Ti2Pt2InSb (I-42d)

Ti2Pt2InSb was built from Ti2Pt2GaSb (I-42d) by replacing Ga by In.

Structure relaxed by r2SCAN in our DFT code. Also run on that structure: the hybrid HSE06 (VASP). Relaxed separately: PBEsol (our DFT code).

Computing times, on virtual CPUs of a shared AMD EPYC server
Method | k-points | One run
r2SCAN (our DFT code) | 6×6×6 | 1.9 min on 1 CPU
PBEsol (our DFT code) | 6×6×6 | 64 s on 1 CPU
r2SCAN+rVV10 (VASP) | 6×6×6 | not given
TASK (GPAW) | 6×6×6 | not given
DD-RSH-CAM (VASP) | 3×3×3 | not given
HSE06 (VASP) | 3×3×3 | not given
One run is the wall time to compute the 12-atom cell from scratch, at fixed geometry with those k-points, plus any analysis of its bands, orbitals and charges, which differs between methods. One run of DD-RSH-CAM (VASP) leaves out the run for its permittivity.

Spin-orbit coupling is left out of the properties listed below, though the crystal holds Pt and Sb. For the thermal conductivity, force constants were fitted to randomly displaced supercells, with k-meshes of their own, for the phonons' Boltzmann equation with three-phonon, four-phonon and isotope scattering. The crystal is perfect, ordered and at its 0 K volume, and conduction and scattering by electrons are left out. With r2SCAN or PBEsol, half of about 90 measured crystals came within a fifth and nine in ten within a factor of 2, not counting the softest and most anharmonic, for which no value is given. Heat that tunnels between modes is added, by Wigner's formula. A learned potential lacks long-range dipole forces, and is typically 10 to 25% from DFT.

Tetragonal, I-42d (No. 122), with a = 6.185 Å, c = 12.415 Å
Ti 8c (0, 0, 0.2451)
In 4a (0, 0, 0)
Sb 4b (0, 0, 1/2)
Pt 8d (1/4, 0.244, 0.3750)

At 0 K, r2SCAN finds no imaginary vibration at the zone centre.

Band gap (eV): r2SCAN gives 0.92, HSE06 gives 1.29, PBEsol gives 0.74
Formation energy (eV/atom): r2SCAN gives −0.894, PBEsol gives −0.769
Volume per atom (Å³): r2SCAN gives 19.79, PBEsol gives 19.46
Mean lattice thermal conductivity at 300 K (W/(m K)): r2SCAN gives 13.5
Bulk modulus (GPa): PBEsol gives 148
Harmonic-mean hole mass (m_e): r2SCAN gives 0.76, PBEsol gives 0.78

In r2SCAN the gap is direct; the valence edge is mainly Ti d; the conduction edge is mainly Ti d.